Computed properties of Ca4Rh2NiPdZn2 (Cm)

This crystal was built from Ca2RhPdZn (Imm2) by replacing 50% of the Pd by Ni in an ordered pattern.

How was it computed?
r2SCAN: meta-GGA DFT, gave the structure
HSE06: hybrid DFT, relaxed for itself
PBEsol: plane-wave DFT, relaxed for itself
SevenNet-0: machine-learned potential, relaxed for itself

Computing times, on virtual CPUs of a shared AMD EPYC server
Method | k-points | One run
r2SCAN | 7×7×5 | 3.1 min on 1 CPU
PBEsol | 7×7×5 | 2 min on 1 CPU
r2SCAN (second run) | 7×7×5 | 2 min on 1 CPU
HSEsol | 7×7×5 | 1.8 min on 8 CPUs
HSE06 | 7×7×5 | 1.9 min on 8 CPUs
SevenNet-0 | n/a | under 1 s on 1 CPU
One run is the wall time to compute the 10-atom cell from scratch, at fixed geometry with those k-points, plus any analysis of its bands, orbitals and charges, which differs between methods.

The properties listed below are for a state with no moment on Ni. HSE06 tends to make a metal's bands too wide and its moments too large, so a GGA is often nearer to measurement. The density of states is a broadened average over interpolated bands, and can be 20% or more from the value at the Fermi level itself.

Where are the atoms?
Monoclinic, Cm (No. 8), with a = 6.943 Å, b = 8.675 Å, c = 6.955 Å, β = 106.8°
Ca 4b (0.000, 0.299, 0.002), 4b (0.499, 0.300, 0.498)
Zn 2a (0.251, 0, 0.247), 2a (0.754, 0, 0.749)
Rh 2a (0.641, 0, 0.360), 2a (0.125, 0, 0.876)
Ni 2a (0.871, 0, 0.128)
Pd 2a (0.370, 0, 0.630)

What does the calculation predict?
Property | r2SCAN | HSE06 | PBEsol | SevenNet-0
Formation energy (eV/atom) | −0.487 | −0.522 | −0.444 | −0.498
Volume per atom (Å³) | 20.06 | 20.43 | 19.59 | 20.75
Bulk modulus (GPa) | n/a | n/a | 76 | 68
Density of states within 0.4 eV of E_F (states/eV per atom) | 0.44 | 0.32 | 0.47 | n/a
Shear modulus (GPa) | n/a | n/a | 32 | 20
Debye temperature from elasticity (K) | n/a | n/a | 297 | 239

It has no band gap in r2SCAN. It has none in HSEsol or HSE06 either.

What is known of its stability?
At 0 K, r2SCAN finds no imaginary vibration at the zone centre. Its r2SCAN energy of mixing from Ca2RhPdZn and Ca2RhNiZn in the Imm2 structure is +4 meV/atom.